Crystal record: MgZnPb4Sn2Se4S4 (Pm)

This crystal was built from MgPb2SnSe4 (C2/m; itself made from PbSe by substitution) by making a 2 + 2 superlattice of Se and S (100) planes ({0001} on the underlying hexagonal axes), then replacing 50% of the Mg by Zn in an ordered pattern.

Method
The geometry is from PBEsol (VASP, 450 eV cutoff) under symmetry constraints. Single-point runs followed with the hybrid HSE06 (VASP). Values from the machine-learned potential PET-OMat-S follow a separate relaxation.

Computing times, on virtual CPUs of a shared AMD EPYC server
Method | k-points | One run
PBEsol (VASP) | 6×4×2 | not given
r2SCAN (GPAW) | 6×4×2 | 15 min on 8 CPUs
TASK (GPAW) | 6×4×2 | 14 min on 8 CPUs
HSE06 (VASP) | 3×2×1 | not given
PET-OMat-S | n/a | under 1 s on 1 CPU
One run is the wall time to compute the 16-atom cell from scratch, at fixed geometry with those k-points, plus any analysis of its bands, orbitals and charges, which differs between methods.

Spin-orbit coupling is left out of the properties listed below, though the crystal holds Pb. The formation energy's elemental references include the S8 molecule.

Structure
The crystal is monoclinic (Pm). Its primitive cell in POSCAR format:
MgZnPb4Sn2Se4S4
1.0
4.0943 0 0
0 7.153 0.0856
0 2.5757 13.4213
Zn Mg S Se Sn Pb
1 1 4 4 2 4
Direct
0 0.017 0.0332
0.5 0.0023 0.4855
0 0.681 0.1107
0.5 0.1016 0.1144
0.5 0.3416 0.3753
0 0.8996 0.3807
0.5 0.6382 0.6056
0 0.1112 0.606
0 0.3287 0.8966
0.5 0.8719 0.8841
0.5 0.5072 0.0073
0 0.5007 0.4932
0.5 0.7544 0.2489
0 0.7501 0.757
0 0.2503 0.2527
0.5 0.244 0.7489

Properties
Band gap (eV): PBEsol gives 0.21, HSE06 gives 0.72
Formation energy (eV/atom): PBEsol gives −0.579, PET-OMat-S gives −0.580
Volume per atom (Å³): PBEsol gives 24.51, PET-OMat-S gives 27.01

TASK in the program GPAW disagrees on the band gap, giving 1.03 eV.

Stability
At 0 K, PET-OMat-S finds almost no stiffness against one strain.